Relaxed structures: Ta3S5Te

Biaxial strain was applied to a sheet of Ta3S5Te in its plane. Positive strain is tensile. Only the atoms relaxed in the strained cells.

A sheet of Ta3S5Te, relaxed in PBE (VASP):
9
Lattice="9.2678 0.0019 0 -0.6151 3.3182 0 0 0 16.4377" pbc="T T F"
Te 4.008 0.743 6.445
S 6.768 2.971 6.695
S 0.597 1.827 6.781
Ta 6.314 1.17 8.285
Ta 2.352 2.152 8.352
Ta 8.607 3.312 8.363
S 4.632 2.575 9.467
S 1.956 0.363 9.926
S 8.029 1.488 9.949

A sheet of Ta3S5Te, +1% biaxial strain in its plane, relaxed in PBE (VASP):
9
Lattice="9.3605 0.0018 0 -0.6213 3.3516 0 0 0 16.4377" pbc="T T F"
Te 4.046 0.75 6.468
S 6.834 3 6.707
S 0.6 1.845 6.795
Ta 6.385 1.184 8.287
Ta 2.366 2.172 8.353
Ta 8.689 3.344 8.363
S 4.684 2.602 9.443
S 1.972 0.366 9.912
S 8.119 1.505 9.938

A sheet of Ta3S5Te, +2% biaxial strain in its plane, relaxed in PBE (VASP):
9
Lattice="9.4532 0.0018 0 -0.6275 3.3848 0 0 0 16.4377" pbc="T T F"
Te 4.084 0.757 6.489
S 6.9 3.03 6.721
S 0.603 1.862 6.808
Ta 6.453 1.196 8.29
Ta 2.383 2.192 8.353
Ta 8.772 3.377 8.361
S 4.737 2.629 9.423
S 1.989 0.369 9.895
S 8.208 1.522 9.925

A sheet of Ta3S5Te, +4% biaxial strain in its plane, relaxed in PBE (VASP):
9
Lattice="9.6385 0.0018 0 -0.6398 3.4512 0 0 0 16.4377" pbc="T T F"
Te 4.155 0.77 6.533
S 7.031 3.088 6.749
S 0.605 1.897 6.833
Ta 6.589 1.222 8.297
Ta 2.414 2.232 8.35
Ta 8.937 3.442 8.358
S 4.849 2.684 9.389
S 2.025 0.375 9.858
S 8.388 1.555 9.899
